Relaxed structures: VPd3

In VPd3, one Pd atom in 24 (site 2 of 2) was replaced by Li or In. All runs used one cell of 32 atoms, in which the atoms and the lattice relaxed.

Li substituting for Pd (site 2 of 2) in VPd3 (I4/mmm), 1 in 24, spin-polarized, relaxed in r2SCAN:
{"group": "P-4m2", "cell": {"a": 7.678, "c": 7.826}, "sites": [["Li", "1b", 0.5, 0.5, 0], ["Pd", "1a", 0, 0, 0], ["Pd", "1c", 0.5, 0.5, 0.5], ["Pd", "1d", 0, 0, 0.5], ["Pd", "2g", 0, 0.5, 0.5024], ["Pd", "2g", 0, 0.5, 0.9957], ["Pd", "4h", 0.2556, 0.2556, 0], ["Pd", "4i", 0.2497, 0.2497, 0.5], ["Pd", "4j", 0, 0.251, 0.2484], ["Pd", "4k", 0.2618, 0.5, 0.7524], ["V", "4j", 0, 0.2511, 0.7523], ["V", "4k", 0.2416, 0.5, 0.2567]]}

Li substituting for Pd (site 2 of 2) in VPd3 (I4/mmm), 1 in 24, spin-polarized, relaxed in PBEsol:
{"group": "P-4m2", "cell": {"a": 7.581, "c": 7.766}, "sites": [["Li", "1b", 0.5, 0.5, 0], ["Pd", "1a", 0, 0, 0], ["Pd", "1c", 0.5, 0.5, 0.5], ["Pd", "1d", 0, 0, 0.5], ["Pd", "2g", 0, 0.5, 0.5017], ["Pd", "2g", 0, 0.5, 0.9964], ["Pd", "4h", 0.2549, 0.2549, 0], ["Pd", "4i", 0.2498, 0.2498, 0.5], ["Pd", "4j", 0, 0.2491, 0.2488], ["Pd", "4k", 0.2607, 0.5, 0.7519], ["V", "4j", 0, 0.252, 0.7525], ["V", "4k", 0.2424, 0.5, 0.2563]]}

Li substituting for Pd (site 2 of 2) in VPd3 (I4/mmm), 1 in 24, spin-polarized, relaxed in HSE06 (doubtful):
{"group": "P-4m2", "cell": {"a": 7.838, "c": 7.775}, "sites": [["Li", "1b", 0.5, 0.5, 0], ["Pd", "1a", 0, 0, 0], ["Pd", "1c", 0.5, 0.5, 0.5], ["Pd", "1d", 0, 0, 0.5], ["Pd", "2g", 0, 0.5, 0.5121], ["Pd", "2g", 0, 0.5, 0.9872], ["Pd", "4h", 0.2541, 0.2541, 0], ["Pd", "4i", 0.2496, 0.2496, 0.5], ["Pd", "4j", 0, 0.2564, 0.2479], ["Pd", "4k", 0.2673, 0.5, 0.753], ["V", "4j", 0, 0.2484, 0.7506], ["V", "4k", 0.2436, 0.5, 0.2567]]}

In substituting for Pd (site 2 of 2) in VPd3 (I4/mmm), 1 in 24, spin-polarized, relaxed in r2SCAN:
{"group": "P-4m2", "cell": {"a": 7.711, "c": 7.895}, "sites": [["In", "1b", 0.5, 0.5, 0], ["Pd", "1a", 0, 0, 0], ["Pd", "1c", 0.5, 0.5, 0.5], ["Pd", "1d", 0, 0, 0.5], ["Pd", "2g", 0, 0.5, 0.5051], ["Pd", "2g", 0, 0.5, 0.9998], ["Pd", "4h", 0.25, 0.25, 0], ["Pd", "4i", 0.2494, 0.2494, 0.5], ["Pd", "4j", 0, 0.2486, 0.2503], ["Pd", "4k", 0.2536, 0.5, 0.7479], ["V", "4j", 0, 0.2495, 0.7516], ["V", "4k", 0.236, 0.5, 0.2625]]}

In substituting for Pd (site 2 of 2) in VPd3 (I4/mmm), 1 in 24, spin-polarized, relaxed in PBEsol:
{"group": "P-4m2", "cell": {"a": 7.62, "c": 7.828}, "sites": [["In", "1b", 0.5, 0.5, 0], ["Pd", "1a", 0, 0, 0], ["Pd", "1c", 0.5, 0.5, 0.5], ["Pd", "1d", 0, 0, 0.5], ["Pd", "2g", 0, 0.5, 0.0003], ["Pd", "2g", 0, 0.5, 0.5027], ["Pd", "4h", 0.2495, 0.2495, 0], ["Pd", "4i", 0.2494, 0.2494, 0.5], ["Pd", "4j", 0, 0.249, 0.2506], ["Pd", "4k", 0.2524, 0.5, 0.7483], ["V", "4j", 0, 0.2505, 0.7518], ["V", "4k", 0.236, 0.5, 0.2634]]}

In substituting for Pd (site 2 of 2) in VPd3 (I4/mmm), 1 in 24, spin-polarized, relaxed in HSE06 (doubtful):
{"group": "P-4m2", "cell": {"a": 7.837, "c": 7.865}, "sites": [["In", "1b", 0.5, 0.5, 0], ["Pd", "1a", 0, 0, 0], ["Pd", "1c", 0.5, 0.5, 0.5], ["Pd", "1d", 0, 0, 0.5], ["Pd", "2g", 0, 0.5, 0.5103], ["Pd", "2g", 0, 0.5, 0.9935], ["Pd", "4h", 0.2508, 0.2508, 0], ["Pd", "4i", 0.2484, 0.2484, 0.5], ["Pd", "4j", 0, 0.2538, 0.2503], ["Pd", "4k", 0.2595, 0.5, 0.7471], ["V", "4j", 0, 0.248, 0.7538], ["V", "4k", 0.2365, 0.5, 0.2633]]}
